Relaxed structures: Ti2O3

In Ti2O3, a fraction x of the O atoms was replaced by S. Every composition used one cell of 10 atoms with 6 of these sites, and the atoms and the lattice relaxed.

Ti2O3 (C2/m), relaxed in PBEsol:
{"group": "C2/m", "cell": {"a": 4.917, "b": 8.892, "c": 2.921, "beta": 126.44}, "sites": [["O", "2c", 0, 0, 0.5], ["O", "4h", 0, 0.3208, 0.5], ["Ti", "4g", 0, 0.1542, 0]]}

Ti2O3 (C2/m), relaxed in r2SCAN:
{"group": "C2/m", "cell": {"a": 4.93, "b": 8.997, "c": 2.963, "beta": 126.9}, "sites": [["O", "2a", 0, 0, 0], ["O", "4g", 0, 0.3169, 0], ["Ti", "4h", 0, 0.1505, 0.5]]}

Ti2O3 (C2/m), relaxed in HSE06 (doubtful: it relaxed to a cell whose proportions differ from the given one's by over 8%):
{"group": "C2/m", "cell": {"a": 4.939, "b": 8.928, "c": 3.181, "beta": 130.08}, "sites": [["O", "2c", 0, 0, 0.5], ["O", "4h", 0, 0.3063, 0.5], ["Ti", "4g", 0, 0.1394, 0]]}

Ti2SO2 (C2), unstable to distortion according to a learned potential, relaxed in r2SCAN:
{"group": "C2", "cell": {"a": 5.263, "b": 9.65, "c": 5.264, "beta": 105.81}, "sites": [["O", "2a", 0, 0.2552, 0], ["O", "2a", 0, 0.5573, 0], ["O", "2b", 0, 0.0607, 0.5], ["O", "2b", 0, 0.4516, 0.5], ["S", "2a", 0, 0.8949, 0], ["S", "2b", 0, 0.7464, 0.5], ["Ti", "4c", 0.1986, 0.0983, 0.2259], ["Ti", "4c", 0.2066, 0.4186, 0.2514]]}

Ti2SO2 (C2), unstable to distortion according to a learned potential, relaxed in HSE06:
{"group": "C2", "cell": {"a": 5.204, "b": 9.824, "c": 5.264, "beta": 104.98}, "sites": [["O", "2a", 0, 0.2546, 0], ["O", "2a", 0, 0.5473, 0], ["O", "2b", 0, 0.0484, 0.5], ["O", "2b", 0, 0.4557, 0.5], ["S", "2a", 0, 0.892, 0], ["S", "2b", 0, 0.7444, 0.5], ["Ti", "4c", 0.1961, 0.0981, 0.197], ["Ti", "4c", 0.2292, 0.4307, 0.2685]]}

Ti4S5O (C2), relaxed in r2SCAN:
{"group": "C2", "cell": {"a": 5.812, "b": 10.358, "c": 5.811, "beta": 109.06}, "sites": [["O", "2b", 0, 0.4391, 0.5], ["S", "2a", 0, 0.2482, 0], ["S", "2a", 0, 0.5821, 0], ["S", "2a", 0, 0.9148, 0], ["S", "2b", 0, 0.0793, 0.5], ["S", "2b", 0, 0.7507, 0.5], ["Ti", "4c", 0.2064, 0.4149, 0.2847], ["Ti", "4c", 0.2464, 0.578, 0.7454]]}

Ti4S5O (C2), relaxed in HSE06:
{"group": "C2", "cell": {"a": 5.795, "b": 10.298, "c": 5.878, "beta": 109.52}, "sites": [["O", "2b", 0, 0.4354, 0.5], ["S", "2a", 0, 0.2504, 0], ["S", "2a", 0, 0.5862, 0], ["S", "2a", 0, 0.9169, 0], ["S", "2b", 0, 0.0754, 0.5], ["S", "2b", 0, 0.7508, 0.5], ["Ti", "4c", 0.1915, 0.4217, 0.2818], ["Ti", "4c", 0.2298, 0.5707, 0.7445]]}

Ti2S3 (Immm), relaxed in PBEsol:
{"group": "Immm", "cell": {"a": 3.376, "b": 4.806, "c": 10.239}, "sites": [["S", "2b", 0, 0.5, 0.5], ["S", "4j", 0, 0.5, 0.16], ["Ti", "4i", 0, 0, 0.1667]]}

Ti2S3 (Immm), relaxed in r2SCAN:
{"group": "Immm", "cell": {"a": 3.44, "b": 4.872, "c": 10.425}, "sites": [["S", "2b", 0, 0.5, 0.5], ["S", "4j", 0, 0.5, 0.1662], ["Ti", "4i", 0, 0, 0.1638]]}

Ti2S3 (started in Immm), relaxed in HSE06:
{"group": "C2/m", "cell": {"a": 5.908, "b": 10.338, "c": 3.401, "beta": 125.14}, "sites": [["S", "2a", 0, 0, 0], ["S", "4g", 0, 0.3362, 0], ["Ti", "4h", 0, 0.1653, 0.5]]}
